Relaxed structures: Li3PTe4

In Li3PTe4, every P atom was replaced by N, As, Sb or Bi. Each began in the structure of Li3PTe4, and the atoms and the lattice relaxed within its symmetry.

Li3SbTe4 (I-42m), relaxed in PBE (VASP):
{"group": "I-42m", "cell": {"a": 6.547, "c": 12.234}, "sites": [["Li", "2b", 0, 0, 0.5], ["Li", "4d", 0, 0.5, 0.25], ["Sb", "2a", 0, 0, 0], ["Te", "8i", 0.2434, 0.2434, 0.1323]]}

Li3AsTe4 (I-42m), held on the lattice of Li3PTe4, relaxed in PBE (VASP):
{"group": "I-42m", "cell": {"a": 6.547, "c": 11.202}, "sites": [["As", "2a", 0, 0, 0], ["Li", "2b", 0, 0, 0.5], ["Li", "4d", 0, 0.5, 0.25], ["Te", "8i", 0.231, 0.231, 0.1334]]}
